Crystal record: Mg2CdC3N6 (C2/m)

Mg2CdC3N6 was derived from CaCN2 (R-3m) by replacing Ca by Mg, then replacing 33.3% of the Mg by Cd in an ordered pattern.

Method
The geometry is from PBEsol (VASP, 520 eV cutoff) under symmetry constraints. Single-point runs followed with the hybrid HSE06 (VASP). Values from the machine-learned potential PET-MAD-S 1.6 follow a separate relaxation.

Computing times, on virtual CPUs of a shared Intel Xeon server
Method | k-points | One run
PBEsol (VASP) | 6×6×6 | 2.1 min on 1 CPU
r2SCAN (VASP) | 6×6×6 | 4.8 min on 2 CPUs
HSE06 (VASP) | 3×3×3 | 3 min on 4 CPUs
PET-MAD-S 1.6 | n/a | under 1 s on 1 CPU
One run is the wall time to compute the 12-atom cell from scratch, at fixed geometry with those k-points, plus any analysis of its bands, orbitals and charges, which differs between methods.

The formation energy's elemental references include diamond-cubic C.

Structure
The crystal is monoclinic (C2/m). Its primitive cell in extended XYZ format, in Å:
12
Lattice="-1.6506 0.953 4.7589 -0.002 -5.7944 0.0148 5.0171 2.8989 0.0148" pbc="T T T"
C 0.053 -3.793 2.394
C 3.311 1.85 2.394
C 1.682 -0.971 2.394
N -0.01 -3.74 1.164
N 3.234 1.879 1.164
N 1.769 -1.021 1.166
N 0.131 -3.822 3.624
N 3.375 1.798 3.624
N 1.596 -0.921 3.623
Cd 0 0 0
Mg 3.342 -0.002 0.015
Mg 1.673 -2.893 0.015

Stability
At 0 K, PBEsol finds no imaginary vibration at the zone centre. Its PBEsol energy of mixing from MgCN2 and CdCN2 in the R-3m structure is +4 meV/atom.

Properties
Property | Method and value
Band gap (eV) | PBEsol gives 2.85, HSE06 gives 4.23
Formation energy (eV/atom) | PBEsol gives −0.446, PET-MAD-S 1.6 gives −0.564
Volume per atom (Å³) | PBEsol gives 11.55, PET-MAD-S 1.6 gives 11.63
Mean static permittivity | PBEsol gives 9.7
Bulk modulus (GPa) | PBEsol gives 101, PET-MAD-S 1.6 gives 96
Harmonic-mean electron mass (m_e) | PBEsol gives 1.047

In PBEsol the gap is indirect; the valence edge is mainly N p; the conduction edge is mainly Cd s and C p.